Trigonal NaBaVF6 from first principles

The starting structure is a calculated one from the Alexandria database (agm005072173).

Method
Structure relaxed by HSE06 in the program VASP. Also run on that structure: r2SCAN+SOC (VASP). Relaxed separately: r2SCAN (VASP).

Computing times, on virtual CPUs of a shared Intel Xeon server
Method | k-points | One run
HSE06 (VASP) | 3×3×3 | not given
r2SCAN (VASP) | 5×5×5 | not given
rSCAN (GPAW) | 5×5×5 | 3 min on 6 CPUs
r2SCAN+SOC (VASP) | 5×5×5 | not given
TASK (VASP) | 5×5×5 | not given
sX-LDA (VASP) | 3×3×3 | not given
One run is the wall time to compute the 9-atom cell from scratch, at fixed geometry with those k-points, plus any analysis of its bands, orbitals and charges, which differs between methods. Semilocal runs correct the energies, forces and stresses of HSE06 (VASP) for a coarse k-mesh, and a single run's time leaves them out.

The HSE06 k-mesh is coarse, which can put its gap about 0.05 eV off. The spins were started parallel, and another order may lie lower. A review of the runs doubts the band gap from rSCAN (GPAW), as the k-points may have missed a band edge, or a crossing of bands.

Structure
The crystal is trigonal (P312). Its primitive cell in POSCAR format:
NaBaVF6
1.0
-2.819 -4.8826 0
5.638 0 0
0 0 5.4188
F Na V Ba
6 1 1 1
Direct
0.3781 0.0538 0.7948
0.9462 0.3242 0.7948
0.6758 0.6219 0.7948
0.9462 0.6219 0.2052
0.6758 0.0538 0.2052
0.3781 0.3242 0.2052
0 0 0
0.6667 0.3333 0
0.3333 0.6667 0.5

Stability
At 0 K, PBEsol in the program GPAW finds no imaginary vibration at the zone centre, though local-orbital LDA in the program SIESTA finds it unstable, with imaginary vibration at the zone centre (down to 40i cm⁻¹).

Properties
Method | Band gap (eV) | Formation energy (eV/atom) | Spin moment per atom (μB) | Volume per atom (Å³)
HSE06 | 3.72 | −3.546 | 0.22 | 16.57
r2SCAN | 1.13 | −3.564 | 0.22 | 16.30
r2SCAN+SOC | 1.12 | n/a | 0.22 | n/a

In HSE06 the conduction edge is mainly V d. sX-LDA typically makes a semiconductor's gap 0.5 eV too narrow. The hybrid sX-LDA in the program VASP disagrees on the band gap, giving 5.18 eV. All-electron LDA in the program FLEUR disagrees on the band gap, giving 0.00 eV. TASK in the program GPAW has no result, as it didn't converge within the allowed steps. The Bethe-Salpeter method HSE06+BSE in the program VASP has no result, as its attraction between an electron and a hole came out nearly as large as the gap, or larger.